Tetragonal HfNi2As2 from first principles

HfNi2As2 was modelled from ZrNi2P2 (I4/mmm) by replacing P by As, then replacing Zr by Hf.

How was it computed?
VASP relaxed the cell in r2SCAN, with PBE PAW potentials (Ni, As, Hf_pv), a 520 eV cutoff, Gaussian smearing of 0.1 eV. That geometry also served for the hybrid HSE06 (VASP) and RPA@r2SCAN (VASP).

Computing times, on virtual CPUs of a shared Intel Xeon server
Method | k-points | One run
r2SCAN (VASP) | 11×11×11 | not given
r2SCAN (GPAW) | 11×11×11 | 5.6 min on 8 CPUs
HLE17 (VASP) | 11×11×11 | not given
rSCAN (VASP) | 11×11×11 | not given
HSE06 (VASP) | 10×10×10 | not given
RPA@r2SCAN (VASP) | n/a | not given
PBEsol+DMFT (w2dynamics) | 14×14×14 | not given
One run is the wall time to compute the 5-atom cell from scratch, at fixed geometry with those k-points, plus any analysis of its bands, orbitals and charges, which differs between methods. HSE06 (VASP) takes its exact exchange from every second k-point along each axis. The RPA's time for a cell covers about twenty starts of its program, on the primitive cell and several k-meshes, which count as one run. DMFT's k-points and times are for primitive cells, which can have fewer atoms, and one run covers its bands and all the iterations of its loop.

A machine-learned potential finds that this structure, once disturbed, distorts and gains at least 57 meV per atom. The properties listed below are for a state with no moment on Ni. The RPA's numerical error is about 5 meV per atom in a crystal with a clear gap and 15 in one without, or at times three times that, so it doesn't resolve smaller differences. Its formation energies count from magnetic elements whose own energies can be 0.1 to 0.2 eV per atom off. HSE06 tends to make a metal's bands too wide and its moments too large, so a GGA is often nearer to measurement. The density of states is a broadened average over interpolated bands, and can be 20% or more from the value at the Fermi level itself.

Where are the atoms?
data_HfNi2As2
_symmetry_space_group_name_H-M 'I4/mmm'
_symmetry_Int_Tables_number 139
_cell_length_a 3.632
_cell_length_b 3.632
_cell_length_c 11.216
_cell_angle_alpha 90
_cell_angle_beta 90
_cell_angle_gamma 90
loop_
_atom_site_label
_atom_site_fract_x
_atom_site_fract_y
_atom_site_fract_z
As1 0 0 0.38
Ni1 0 0.5 0.25
Hf1 0 0 0

What does the calculation predict?
Property | Method and value
Formation energy (eV/atom) | r2SCAN gives −0.451, RPA@r2SCAN gives −0.380
Volume per atom (Å³) | r2SCAN gives 14.79
Density of states at E_F (states/eV per atom) | r2SCAN gives 0.50, HSE06 gives 0.33

It has no band gap in r2SCAN. It has none in HSE06 either. Dynamical mean-field theory (PBEsol+DMFT in w2dynamics; U = 8.5 eV and J = 0.93 eV on Ni d; a static U of 2 eV on As p) describes the paramagnet at 600 K. Such results depend on U and J, and some true Mott insulators stay metals. The paramagnet is a Fermi liquid. It has a mass enhancement of 1.2 and no large unscreened d moment.

What is known of its stability?
At 0 K, the machine-learned potential PET-OMat-S finds almost no stiffness against one strain.